Crystal record: Li2MgAg (P4/mmm)

This crystal was built from LiHg (Pm-3m) by replacing Hg by Mg, then making a 1 + 1 superlattice of Mg and Ag (110) planes.

Our DFT code relaxed the cell in PBE, with our DFT code's soft PAW datasets, plane waves to 420 eV, Gaussian smearing of 0.1 eV. A copy was also relaxed with the machine-learned potential SevenNet-0, r2SCAN (our DFT code) and PBEsol (VASP).

Computing times, on virtual CPUs of a shared Intel Xeon (Granite Rapids) server
Method | k-points | One run
PBE (our DFT code) | 11×8×8 | 21 s on 1 CPU
PBEsol (VASP) | 11×8×8 | not given
r2SCAN (our DFT code) | 11×8×8 | 17 s on 1 CPU
SevenNet-0 | n/a | under 1 s on 1 CPU
One run is the wall time to compute the 4-atom cell from scratch, at fixed geometry with those k-points, plus any analysis of its bands, orbitals and charges, which differs between methods.

The cell's proportions changed by 47% as it relaxed. The density of states is a broadened average over interpolated bands, and can be 20% or more from the value at the Fermi level itself.

The crystal is tetragonal (P4/mmm). Its primitive cell in POSCAR format:
Li2MgAg
1.0
-4.2704 0 0
0 0 -4.1012
0 -4.1012 0
Li Ag Mg
2 1 1
Direct
0.5 0 0.5
0.5 0.5 0
0 0 0
0 0.5 0.5

Property | PBE | SevenNet-0 | r2SCAN | PBEsol
Formation energy (eV/atom) | −0.171 | −0.173 | −0.125 | −0.147
Volume per atom (Å³) | 17.96 | 18.12 | 17.69 | 17.35
Bulk modulus (GPa) | 33 | 32 | 35 | 36
Density of states within 0.4 eV of E_F (states/eV per atom) | 0.35 | n/a | 0.32 | 0.34
Shear modulus (GPa) | 15 | 9 | 14 | 15

It has no band gap in PBE.

A sample of this composition has been made, with a cell that fits Fm-3m (Weiss et al., 1968).

At 0 K, PBE finds no imaginary vibration at the zone centre.